Monoclinic Al5P2AsSb2 from first principles

Al5P2AsSb2 was built from Al5P2AsSb2 (Imm2; itself made from AlSb by substitution) by rearranging the P and Sb atoms into a pattern of space group Cm.

Method
The geometry is from HSE06 (VASP, 370 eV cutoff) under symmetry constraints. Values from r2SCAN (VASP), the machine-learned potential PET-OMAD-S and PBEsol (VASP) follow a separate relaxation.

Computing times, on virtual CPUs of a shared Intel Xeon server
Method | k-points | One run
HSE06 (VASP) | 2×2×2 | 4.2 min on 6 CPUs
PBEsol (VASP) | 3×3×3 | 2.7 min on 1 CPU
r2SCAN (VASP) | 3×3×3 | 7.4 min on 2 CPUs
PET-OMAD-S | n/a | under 1 s on 1 CPU
One run is the wall time to compute the 20-atom cell from scratch, at fixed geometry with those k-points, plus any analysis of its bands, orbitals and charges, which differs between methods. Semilocal runs correct the energies, forces and stresses of HSE06 (VASP) for a coarse k-mesh, and a single run's time leaves them out.

Spin-orbit coupling is left out of the properties listed below, though the crystal holds Sb. The formation energy's elemental references include orthorhombic P. The HSE06 k-mesh is coarse, which can put its gap about 0.05 eV off.

Properties
Property | HSE06 | r2SCAN | PET-OMAD-S | PBEsol
Band gap (eV) | 1.71 | 1.39 | n/a | 0.99
Formation energy (eV/atom) | −0.495 | −0.486 | −0.333 | −0.327
Volume per atom (Å³) | 24.13 | 24.21 | 24.00 | 24.12
Bulk modulus (GPa) | n/a | n/a | 65 | n/a
Harmonic-mean hole mass (m_e) | n/a | 0.33 | n/a | 0.29

In HSE06 the gap is indirect.

Stability
At 0 K, PET-OMAD-S finds no imaginary vibration in a supercell of 80 atoms.

Structure
The crystal is monoclinic, Cm (No. 8), with a = 7.071 Å, b = 20.456 Å, c = 7.066 Å, β = 109.2°. Its sites are Al 4b (0.478, 0.1002, 0.487), 4b (0.019, 0.0958, 0.015), 4b (0.481, 0.1889, 0.983), 4b (0.020, 0.2114, 0.520), 2a (0.498, 0, 0.004), 2a (0.008, 0, 0.488); P 4b (0.375, 0.1954, 0.625), 4b (0.375, 0.0950, 0.125); Sb 4b (0.375, 0.2971, 0.126), 4b (0.374, 0.3963, 0.624); As 2a (0.376, 0, 0.625), 2a (0.873, 0, 0.123).